Relaxed structures: Ga2PSb

In Ga2PSb, every Ga atom was replaced by Al or In. Each began in the structure of Ga2PSb, and the atoms and the lattice relaxed within its symmetry.

Ga2PSb (Pmn21), relaxed in vdW-DF3-opt2 (Quantum ESPRESSO):
{"group": "Pmn2_1", "cell": {"a": 4.091, "b": 7.113, "c": 6.731}, "sites": [["Ga", "2a", 0, 0.0672, 0.98], ["Ga", "2a", 0, 0.3877, 0.5198], ["P", "2a", 0, 0.0691, 0.6192], ["Sb", "2a", 0, 0.412, 0.1312]]}

Al2PSb (Pmn21), relaxed in vdW-DF3-opt2 (Quantum ESPRESSO):
{"group": "Pmn2_1", "cell": {"a": 4.112, "b": 7.155, "c": 6.745}, "sites": [["Al", "2a", 0, 0.0647, 0.9795], ["Al", "2a", 0, 0.3889, 0.5214], ["P", "2a", 0, 0.0685, 0.6189], ["Sb", "2a", 0, 0.4088, 0.1304]]}

In2PSb (Pmn21), relaxed in r2SCAN (our DFT code):
{"group": "Pmn2_1", "cell": {"a": 4.385, "b": 7.639, "c": 7.205}, "sites": [["In", "2a", 0, 0.0668, 0.981], ["In", "2a", 0, 0.3915, 0.5193], ["P", "2a", 0, 0.0703, 0.6192], ["Sb", "2a", 0, 0.4092, 0.1307]]}

In2PSb (Pmn21), relaxed in PBEsol (our DFT code):
{"group": "Pmn2_1", "cell": {"a": 4.362, "b": 7.595, "c": 7.157}, "sites": [["In", "2a", 0, 0.0668, 0.9803], ["In", "2a", 0, 0.3906, 0.5203], ["P", "2a", 0, 0.0689, 0.6188], ["Sb", "2a", 0, 0.4092, 0.1308]]}

In2PSb (Pmn21), relaxed in vdW-DF3-opt2 (Quantum ESPRESSO):
{"group": "Pmn2_1", "cell": {"a": 4.398, "b": 7.657, "c": 7.23}, "sites": [["In", "2a", 0, 0.0673, 0.9802], ["In", "2a", 0, 0.3912, 0.5199], ["P", "2a", 0, 0.0692, 0.6188], ["Sb", "2a", 0, 0.4092, 0.1313]]}

Al2PSb (Pmn21), held on the lattice of Ga2PSb, relaxed in r2SCAN (our DFT code):
{"group": "Pmn2_1", "cell": {"a": 4.08, "b": 7.085, "c": 6.702}, "sites": [["Al", "2a", 0, 0.0648, 0.98], ["Al", "2a", 0, 0.3886, 0.5205], ["P", "2a", 0, 0.0684, 0.6194], ["Sb", "2a", 0, 0.4093, 0.1302]]}

Al2PSb (Pmn21), held on the lattice of Ga2PSb, relaxed in PBEsol (our DFT code):
{"group": "Pmn2_1", "cell": {"a": 4.068, "b": 7.073, "c": 6.659}, "sites": [["Al", "2a", 0, 0.0645, 0.979], ["Al", "2a", 0, 0.3876, 0.5225], ["P", "2a", 0, 0.0666, 0.6186], ["Sb", "2a", 0, 0.4087, 0.1302]]}

Al2PSb (Pmn21), held on the lattice of Ga2PSb, relaxed in vdW-DF3-opt2 (Quantum ESPRESSO):
{"group": "Pmn2_1", "cell": {"a": 4.091, "b": 7.113, "c": 6.731}, "sites": [["Al", "2a", 0, 0.0646, 0.979], ["Al", "2a", 0, 0.3886, 0.5214], ["P", "2a", 0, 0.0678, 0.619], ["Sb", "2a", 0, 0.4086, 0.1308]]}
